Relaxed structures: LiMgAs

Superlattices of LiMgAs and LiZnAs were built with (001) interfaces. Each has n planes of Mg and then n of Zn, and n was varied. Each stands free: its atoms and lattice relaxed, so the two kinds of layer share one in-plane lattice. The two pure crystals are given unstrained, in the same structure.

LiMgAs (F-43m), relaxed in MS-PBEl (VASP):
{"group": "F-43m", "cell": {"a": 6.208}, "sites": [["As", "4c", 0.25, 0.25, 0.25], ["Li", "4a", 0, 0, 0], ["Mg", "4b", 0, 0, 0.5]]}

Li2MgZnAs2 (P-4m2), 1 + 1 superlattice, relaxed in r2SCAN (VASP):
{"group": "P-4m2", "cell": {"a": 4.268, "c": 6.035}, "sites": [["As", "2g", 0, 0.5, 0.7583], ["Li", "1a", 0, 0, 0], ["Li", "1c", 0.5, 0.5, 0.5], ["Mg", "1d", 0, 0, 0.5], ["Zn", "1b", 0.5, 0.5, 0]]}

Li2MgZnAs2 (P-4m2), 1 + 1 superlattice, relaxed in PBEsol (VASP):
{"group": "P-4m2", "cell": {"a": 4.258, "c": 6.023}, "sites": [["As", "2g", 0, 0.5, 0.76], ["Li", "1a", 0, 0, 0], ["Li", "1c", 0.5, 0.5, 0.5], ["Mg", "1d", 0, 0, 0.5], ["Zn", "1b", 0.5, 0.5, 0]]}

Li2MgZnAs2 (P-4m2), 1 + 1 superlattice, relaxed in LDA (GPAW):
{"group": "P-4m2", "cell": {"a": 4.207, "c": 5.951}, "sites": [["As", "2g", 0, 0.5, 0.7606], ["Li", "1a", 0, 0, 0], ["Li", "1c", 0.5, 0.5, 0.5], ["Mg", "1d", 0, 0, 0.5], ["Zn", "1b", 0.5, 0.5, 0]]}

Li2MgZnAs2 (P-4m2), 1 + 1 superlattice, relaxed in MS2 (GPAW):
{"group": "P-4m2", "cell": {"a": 4.263, "c": 6.022}, "sites": [["As", "2g", 0, 0.5, 0.76], ["Li", "1a", 0, 0, 0], ["Li", "1c", 0.5, 0.5, 0.5], ["Mg", "1d", 0, 0, 0.5], ["Zn", "1b", 0.5, 0.5, 0]]}

Li2MgZnAs2 (P-4m2), 1 + 1 superlattice, relaxed in MS-PBEl (VASP):
{"group": "P-4m2", "cell": {"a": 4.303, "c": 6.072}, "sites": [["As", "2g", 0, 0.5, 0.7596], ["Li", "1a", 0, 0, 0], ["Li", "1c", 0.5, 0.5, 0.5], ["Mg", "1d", 0, 0, 0.5], ["Zn", "1b", 0.5, 0.5, 0]]}

Li2MgZnAs2 (P-4m2), 2 + 2 superlattice, relaxed in r2SCAN (VASP):
{"group": "P-4m2", "cell": {"a": 4.269, "c": 12.048}, "sites": [["As", "1a", 0, 0, 0], ["As", "1d", 0, 0, 0.5], ["As", "2f", 0.5, 0.5, 0.2418], ["Li", "2g", 0, 0.5, 0.1201], ["Li", "2g", 0, 0.5, 0.63], ["Mg", "2g", 0, 0.5, 0.3719], ["Zn", "2g", 0, 0.5, 0.8785]]}

Li2MgZnAs2 (P-4m2), 2 + 2 superlattice, relaxed in PBEsol (VASP):
{"group": "P-4m2", "cell": {"a": 4.259, "c": 12.025}, "sites": [["As", "1a", 0, 0, 0], ["As", "1d", 0, 0, 0.5], ["As", "2f", 0.5, 0.5, 0.2405], ["Li", "2g", 0, 0.5, 0.12], ["Li", "2g", 0, 0.5, 0.6306], ["Mg", "2g", 0, 0.5, 0.3715], ["Zn", "2g", 0, 0.5, 0.8791]]}

Li2MgZnAs2 (P-4m2), 2 + 2 superlattice, relaxed in LDA (GPAW):
{"group": "P-4m2", "cell": {"a": 4.208, "c": 11.882}, "sites": [["As", "1a", 0, 0, 0], ["As", "1d", 0, 0, 0.5], ["As", "2f", 0.5, 0.5, 0.24], ["Li", "2g", 0, 0.5, 0.1197], ["Li", "2g", 0, 0.5, 0.6307], ["Mg", "2g", 0, 0.5, 0.3712], ["Zn", "2g", 0, 0.5, 0.8793]]}

LiZnAs (F-43m), relaxed in MS-PBEl (VASP):
{"group": "F-43m", "cell": {"a": 5.929}, "sites": [["As", "4c", 0.25, 0.25, 0.25], ["Li", "4a", 0, 0, 0], ["Zn", "4b", 0, 0, 0.5]]}
